Relaxed structures: BaTiO3

A uniaxial stress strained BaTiO3 along [001]. Positive strain is tensile. The atoms and the rest of the lattice relaxed, so that the only stress is the imposed one.

BaTiO3 (Pm-3m), -1% uniaxial strain along [001], relaxed in PBE (Quantum ESPRESSO):
{"group": "P4/mmm", "cell": {"a": 4.039, "c": 3.987}, "sites": [["Ba", "1d", 0.5, 0.5, 0.5], ["O", "1b", 0, 0, 0.5], ["O", "2f", 0, 0.5, 0], ["Ti", "1a", 0, 0, 0]]}

BaTiO3 (Pm-3m), +1% uniaxial strain along [001], relaxed in PBE (Quantum ESPRESSO):
{"group": "P4/mmm", "cell": {"a": 4.017, "c": 4.067}, "sites": [["Ba", "1d", 0.5, 0.5, 0.5], ["O", "1b", 0, 0, 0.5], ["O", "2f", 0, 0.5, 0], ["Ti", "1a", 0, 0, 0]]}

BaTiO3 (Pm-3m), +2% uniaxial strain along [001], relaxed in PBE (Quantum ESPRESSO):
{"group": "P4/mmm", "cell": {"a": 4.007, "c": 4.108}, "sites": [["Ba", "1d", 0.5, 0.5, 0.5], ["O", "1b", 0, 0, 0.5], ["O", "2f", 0, 0.5, 0], ["Ti", "1a", 0, 0, 0]]}

BaTiO3 (Pm-3m), +2% uniaxial strain along [001], other dimensions held, relaxed in PBE (Quantum ESPRESSO):
{"group": "P4/mmm", "cell": {"a": 4.027, "c": 4.108}, "sites": [["Ba", "1d", 0.5, 0.5, 0.5], ["O", "1b", 0, 0, 0.5], ["O", "2f", 0, 0.5, 0], ["Ti", "1a", 0, 0, 0]]}
